Relaxed structures: Ru2GeSi

In Ru2GeSi, every Ge atom was replaced by Fe or As. Each began in the structure of Ru2GeSi, and the atoms and the lattice relaxed within its symmetry.

Ru2GeSi (Fm-3m), relaxed in LDA (GPAW):
{"group": "Fm-3m", "cell": {"a": 5.88}, "sites": [["Ge", "4b", 0, 0, 0.5], ["Ru", "8c", 0.25, 0.25, 0.25], ["Si", "4a", 0, 0, 0]]}

Ru2GeSi (Fm-3m), relaxed in rev-vdW-DF2 (CP2K):
{"group": "Fm-3m", "cell": {"a": 5.987}, "sites": [["Ge", "4b", 0, 0, 0.5], ["Ru", "8c", 0.25, 0.25, 0.25], ["Si", "4a", 0, 0, 0]]}

Ru2FeSi (Fm-3m), spin-polarized, relaxed in PBE (VASP):
{"group": "Fm-3m", "cell": {"a": 5.903}, "sites": [["Fe", "4b", 0, 0, 0.5], ["Ru", "8c", 0.25, 0.25, 0.25], ["Si", "4a", 0, 0, 0]]}

Ru2FeSi (Fm-3m), spin-polarized, relaxed in LDA (GPAW):
{"group": "Fm-3m", "cell": {"a": 5.788}, "sites": [["Fe", "4b", 0, 0, 0.5], ["Ru", "8c", 0.25, 0.25, 0.25], ["Si", "4a", 0, 0, 0]]}

Ru2AsSi (Fm-3m), relaxed in LDA (GPAW):
{"group": "Fm-3m", "cell": {"a": 5.93}, "sites": [["As", "4b", 0, 0, 0.5], ["Ru", "8c", 0.25, 0.25, 0.25], ["Si", "4a", 0, 0, 0]]}

Ru2AsSi (Fm-3m), relaxed in r2SCAN (VASP):
{"group": "Fm-3m", "cell": {"a": 5.988}, "sites": [["As", "4b", 0, 0, 0.5], ["Ru", "8c", 0.25, 0.25, 0.25], ["Si", "4a", 0, 0, 0]]}

Ru2AsSi (Fm-3m), relaxed in rev-vdW-DF2 (CP2K):
{"group": "Fm-3m", "cell": {"a": 6.031}, "sites": [["As", "4b", 0, 0, 0.5], ["Ru", "8c", 0.25, 0.25, 0.25], ["Si", "4a", 0, 0, 0]]}

Ru2FeSi (Fm-3m), held on the lattice of Ru2GeSi, spin-polarized, relaxed in PBE (VASP):
{"group": "Fm-3m", "cell": {"a": 5.977}, "sites": [["Fe", "4b", 0, 0, 0.5], ["Ru", "8c", 0.25, 0.25, 0.25], ["Si", "4a", 0, 0, 0]]}

Ru2FeSi (Fm-3m), held on the lattice of Ru2GeSi, spin-polarized, relaxed in LDA (GPAW):
{"group": "Fm-3m", "cell": {"a": 5.88}, "sites": [["Fe", "4b", 0, 0, 0.5], ["Ru", "8c", 0.25, 0.25, 0.25], ["Si", "4a", 0, 0, 0]]}

Ru2FeSi (Fm-3m), held on the lattice of Ru2GeSi, spin-polarized, relaxed in r2SCAN (VASP):
{"group": "Fm-3m", "cell": {"a": 5.934}, "sites": [["Fe", "4b", 0, 0, 0.5], ["Ru", "8c", 0.25, 0.25, 0.25], ["Si", "4a", 0, 0, 0]]}
